Relaxed structures: HfNbTi3C5

In HfNbTi3C5, one Ti atom in 12 (site 3 of 3) was replaced by Zr, Ta or W. All runs used one cell of 40 atoms, in which the atoms and the lattice relaxed.

HfNbTi3C5 (R3m), relaxed in r2SCAN:
{"group": "R3m", "cell": {"a": 3.135, "c": 38.218}, "sites": [["C", "3a", 0, 0, 0.1032], ["C", "3a", 0, 0, 0.2974], ["C", "3a", 0, 0, 0.5014], ["C", "3a", 0, 0, 0.6983], ["C", "3a", 0, 0, 0.8994], ["Hf", "3a", 0, 0, 0.4017], ["Nb", "3a", 0, 0, 0.9975], ["Ti", "3a", 0, 0, 0.2004], ["Ti", "3a", 0, 0, 0.5978], ["Ti", "3a", 0, 0, 0.8029]]}

HfNbTi3C5 (R3m), relaxed in PBEsol:
{"group": "R3m", "cell": {"a": 3.112, "c": 37.902}, "sites": [["C", "3a", 0, 0, 0.1007], ["C", "3a", 0, 0, 0.3018], ["C", "3a", 0, 0, 0.4985], ["C", "3a", 0, 0, 0.7028], ["C", "3a", 0, 0, 0.8965], ["Hf", "3a", 0, 0, 0.5983], ["Nb", "3a", 0, 0, 0.0026], ["Ti", "3a", 0, 0, 0.197], ["Ti", "3a", 0, 0, 0.4022], ["Ti", "3a", 0, 0, 0.7996]]}

HfNbTi3C5 (R3m), relaxed in HSE06:
{"group": "R3m", "cell": {"a": 3.12, "c": 38.072}, "sites": [["C", "3a", 0, 0, 0.1036], ["C", "3a", 0, 0, 0.2973], ["C", "3a", 0, 0, 0.5015], ["C", "3a", 0, 0, 0.698], ["C", "3a", 0, 0, 0.8994], ["Hf", "3a", 0, 0, 0.4016], ["Nb", "3a", 0, 0, 0.9974], ["Ti", "3a", 0, 0, 0.2005], ["Ti", "3a", 0, 0, 0.5978], ["Ti", "3a", 0, 0, 0.803]]}

Zr substituting for Ti (site 3 of 3) in HfNbTi3C5 (R3m), 1 in 12, relaxed in r2SCAN:
{"group": "R3m", "cell": {"a": 6.296, "c": 38.43}, "sites": [["C", "3a", 0, 0, 0.1032], ["C", "3a", 0, 0, 0.298], ["C", "3a", 0, 0, 0.501], ["C", "3a", 0, 0, 0.6988], ["C", "3a", 0, 0, 0.8991], ["C", "9b", 0, 0.5, 0.1032], ["C", "9b", 0.0013, 0.5007, 0.5009], ["C", "9b", 0.0094, 0.5047, 0.8983], ["C", "9b", 0.1672, 0.3345, 0.0322], ["C", "9b", 0.1704, 0.3408, 0.6319], ["Hf", "3a", 0, 0, 0.402], ["Hf", "9b", 0.1667, 0.3333, 0.7352], ["Nb", "3a", 0, 0, 0.9983], ["Nb", "9b", 0.0017, 0.5009, 0.9984], ["Ti", "3a", 0, 0, 0.1997], ["Ti", "3a", 0, 0, 0.8024], ["Ti", "9b", 0.1667, 0.3334, 0.1359], ["Ti", "9b", 0.1669, 0.3337, 0.9311], ["Ti", "9b", 0.168, 0.336, 0.5328], ["Zr", "3a", 0, 0, 0.5978]]}

Zr substituting for Ti (site 3 of 3) in HfNbTi3C5 (R3m), 1 in 12, relaxed in PBEsol:
{"group": "R3m", "cell": {"a": 6.25, "c": 38.113}, "sites": [["C", "3a", 0, 0, 0.0011], ["C", "3a", 0, 0, 0.1987], ["C", "3a", 0, 0, 0.3991], ["C", "3a", 0, 0, 0.6035], ["C", "3a", 0, 0, 0.7977], ["C", "9b", 0.0001, 0.5, 0.6035], ["C", "9b", 0.0012, 0.5006, 0.0009], ["C", "9b", 0.0095, 0.5048, 0.3982], ["C", "9b", 0.1672, 0.3343, 0.5321], ["C", "9b", 0.1705, 0.3409, 0.1317], ["Hf", "3a", 0, 0, 0.902], ["Hf", "9b", 0, 0.5, 0.9019], ["Nb", "3a", 0, 0, 0.4984], ["Nb", "9b", 0.0015, 0.5008, 0.4983], ["Ti", "3a", 0, 0, 0.3025], ["Ti", "3a", 0, 0, 0.6996], ["Ti", "9b", 0.1668, 0.3335, 0.636], ["Ti", "9b", 0.1668, 0.3337, 0.4311], ["Ti", "9b", 0.1679, 0.3358, 0.0329], ["Zr", "3a", 0, 0, 0.0977]]}

Zr substituting for Ti (site 3 of 3) in HfNbTi3C5 (R3m), 1 in 12, relaxed in HSE06:
{"group": "R3m", "cell": {"a": 6.266, "c": 38.278}, "sites": [["C", "3a", 0, 0, 0.0011], ["C", "3a", 0, 0, 0.1985], ["C", "3a", 0, 0, 0.3992], ["C", "3a", 0, 0, 0.6036], ["C", "3a", 0, 0, 0.7978], ["C", "9b", 0.0001, 0.5, 0.6035], ["C", "9b", 0.0014, 0.5007, 0.001], ["C", "9b", 0.0097, 0.5048, 0.3983], ["C", "9b", 0.1673, 0.3346, 0.5319], ["C", "9b", 0.1706, 0.3412, 0.1318], ["Hf", "3a", 0, 0, 0.9019], ["Hf", "9b", 0, 0.5, 0.9018], ["Nb", "3a", 0, 0, 0.4982], ["Nb", "9b", 0.0017, 0.5008, 0.4982], ["Ti", "3a", 0, 0, 0.3025], ["Ti", "3a", 0, 0, 0.6997], ["Ti", "9b", 0.1667, 0.3334, 0.636], ["Ti", "9b", 0.1669, 0.3337, 0.4311], ["Ti", "9b", 0.168, 0.3359, 0.0329], ["Zr", "3a", 0, 0, 0.0978]]}

Ta substituting for Ti (site 3 of 3) in HfNbTi3C5 (R3m), 1 in 12, relaxed in r2SCAN:
{"group": "R3m", "cell": {"a": 6.276, "c": 38.316}, "sites": [["C", "3a", 0, 0, 0.0012], ["C", "3a", 0, 0, 0.1985], ["C", "3a", 0, 0, 0.3993], ["C", "3a", 0, 0, 0.6033], ["C", "3a", 0, 0, 0.7976], ["C", "9b", 0.0003, 0.5002, 0.0013], ["C", "9b", 0.0011, 0.5006, 0.3992], ["C", "9b", 0.1667, 0.3334, 0.9366], ["C", "9b", 0.1669, 0.3338, 0.5318], ["C", "9b", 0.1676, 0.3352, 0.1309], ["Hf", "3a", 0, 0, 0.9018], ["Hf", "9b", 0, 0.5, 0.9016], ["Nb", "3a", 0, 0, 0.4975], ["Nb", "9b", 0.0014, 0.5007, 0.498], ["Ta", "3a", 0, 0, 0.0978], ["Ti", "3a", 0, 0, 0.3026], ["Ti", "3a", 0, 0, 0.7004], ["Ti", "9b", 0.0002, 0.5001, 0.3027], ["Ti", "9b", 0.0007, 0.5003, 0.098], ["Ti", "9b", 0.1675, 0.335, 0.0332]]}

Ta substituting for Ti (site 3 of 3) in HfNbTi3C5 (R3m), 1 in 12, relaxed in PBEsol:
{"group": "R3m", "cell": {"a": 6.231, "c": 38.022}, "sites": [["C", "3a", 0, 0, 0.1036], ["C", "3a", 0, 0, 0.2974], ["C", "3a", 0, 0, 0.5013], ["C", "3a", 0, 0, 0.6984], ["C", "3a", 0, 0, 0.8992], ["C", "9b", 0.0003, 0.5002, 0.5013], ["C", "9b", 0.0019, 0.5009, 0.899], ["C", "9b", 0.1667, 0.3334, 0.4369], ["C", "9b", 0.1669, 0.3337, 0.0318], ["C", "9b", 0.1679, 0.3357, 0.6308], ["Hf", "3a", 0, 0, 0.4018], ["Hf", "9b", 0, 0.5, 0.4017], ["Nb", "3a", 0, 0, 0.9976], ["Nb", "9b", 0.0012, 0.5006, 0.9979], ["Ta", "3a", 0, 0, 0.5978], ["Ti", "3a", 0, 0, 0.2003], ["Ti", "3a", 0, 0, 0.8027], ["Ti", "9b", 0.0002, 0.5001, 0.8028], ["Ti", "9b", 0.0006, 0.5003, 0.5979], ["Ti", "9b", 0.1674, 0.3349, 0.5332]]}

Ta substituting for Ti (site 3 of 3) in HfNbTi3C5 (R3m), 1 in 12, relaxed in HSE06:
{"group": "R3m", "cell": {"a": 6.247, "c": 38.161}, "sites": [["C", "3a", 0, 0, 0.0014], ["C", "3a", 0, 0, 0.1982], ["C", "3a", 0, 0, 0.3993], ["C", "3a", 0, 0, 0.6036], ["C", "3a", 0, 0, 0.7974], ["C", "9b", 0.0005, 0.5003, 0.0014], ["C", "9b", 0.0019, 0.5009, 0.3991], ["C", "9b", 0.1667, 0.3333, 0.9369], ["C", "9b", 0.167, 0.3339, 0.5316], ["C", "9b", 0.168, 0.336, 0.1308], ["Hf", "3a", 0, 0, 0.9017], ["Hf", "9b", 0, 0.5, 0.9015], ["Nb", "3a", 0, 0, 0.4974], ["Nb", "9b", 0.0013, 0.5007, 0.4979], ["Ta", "3a", 0, 0, 0.0979], ["Ti", "3a", 0, 0, 0.3027], ["Ti", "3a", 0, 0, 0.7005], ["Ti", "9b", 0.0003, 0.5001, 0.3028], ["Ti", "9b", 0.0007, 0.5003, 0.0981], ["Ti", "9b", 0.1675, 0.335, 0.0333]]}

W substituting for Ti (site 3 of 3) in HfNbTi3C5 (R3m), 1 in 12, relaxed in r2SCAN:
{"group": "R3m", "cell": {"a": 6.268, "c": 38.225}, "sites": [["C", "3a", 0, 0, 0.0015], ["C", "3a", 0, 0, 0.1983], ["C", "3a", 0, 0, 0.3994], ["C", "3a", 0, 0, 0.6034], ["C", "3a", 0, 0, 0.7972], ["C", "9b", 0, 0.5, 0.6033], ["C", "9b", 0.0001, 0.5, 0.0014], ["C", "9b", 0.0001, 0.5, 0.7971], ["C", "9b", 0.1668, 0.3336, 0.5316], ["C", "9b", 0.1681, 0.3363, 0.7329], ["Hf", "3a", 0, 0, 0.9018], ["Hf", "9b", 0.0002, 0.5001, 0.9015], ["Nb", "3a", 0, 0, 0.4969], ["Nb", "9b", 0.0009, 0.5005, 0.4977], ["Ti", "3a", 0, 0, 0.3028], ["Ti", "3a", 0, 0, 0.701], ["Ti", "9b", 0.0007, 0.5003, 0.3028], ["Ti", "9b", 0.0012, 0.5006, 0.0982], ["Ti", "9b", 0.1671, 0.3342, 0.0334], ["W", "3a", 0, 0, 0.098]]}

W substituting for Ti (site 3 of 3) in HfNbTi3C5 (R3m), 1 in 12, relaxed in PBEsol:
{"group": "R3m", "cell": {"a": 6.222, "c": 37.944}, "sites": [["C", "3a", 0, 0, 0.0016], ["C", "3a", 0, 0, 0.1983], ["C", "3a", 0, 0, 0.3994], ["C", "3a", 0, 0, 0.6037], ["C", "3a", 0, 0, 0.7971], ["C", "9b", 0, 0.5, 0.6036], ["C", "9b", 0, 0.5, 0.0015], ["C", "9b", 0.1668, 0.3336, 0.5316], ["C", "9b", 0.1668, 0.3336, 0.1303], ["C", "9b", 0.1678, 0.3356, 0.7328], ["Hf", "3a", 0, 0, 0.9018], ["Hf", "9b", 0.0002, 0.5001, 0.9015], ["Nb", "3a", 0, 0, 0.497], ["Nb", "9b", 0.0009, 0.5004, 0.4976], ["Ti", "3a", 0, 0, 0.3029], ["Ti", "3a", 0, 0, 0.7009], ["Ti", "9b", 0.0006, 0.5003, 0.3028], ["Ti", "9b", 0.001, 0.5005, 0.098], ["Ti", "9b", 0.1671, 0.3341, 0.0334], ["W", "3a", 0, 0, 0.0979]]}

W substituting for Ti (site 3 of 3) in HfNbTi3C5 (R3m), 1 in 12, relaxed in HSE06:
{"group": "R3m", "cell": {"a": 6.238, "c": 38.059}, "sites": [["C", "3a", 0, 0, 0.203], ["C", "3a", 0, 0, 0.3963], ["C", "3a", 0, 0, 0.6006], ["C", "3a", 0, 0, 0.802], ["C", "3a", 0, 0, 0.9983], ["C", "9b", 0.0004, 0.5002, 0.203], ["C", "9b", 0.0004, 0.5002, 0.802], ["C", "9b", 0.0021, 0.501, 0.6005], ["C", "9b", 0.1667, 0.3335, 0.7297], ["C", "9b", 0.1668, 0.3336, 0.3318], ["Hf", "3a", 0, 0, 0.0983], ["Hf", "9b", 0.1668, 0.3336, 0.432], ["Nb", "3a", 0, 0, 0.5033], ["Nb", "9b", 0.1671, 0.3341, 0.8357], ["Ti", "3a", 0, 0, 0.2989], ["Ti", "3a", 0, 0, 0.6971], ["Ti", "9b", 0.0007, 0.5003, 0.2998], ["Ti", "9b", 0.1671, 0.3341, 0.0305], ["Ti", "9b", 0.1671, 0.3343, 0.2351], ["W", "3a", 0, 0, 0.9017]]}
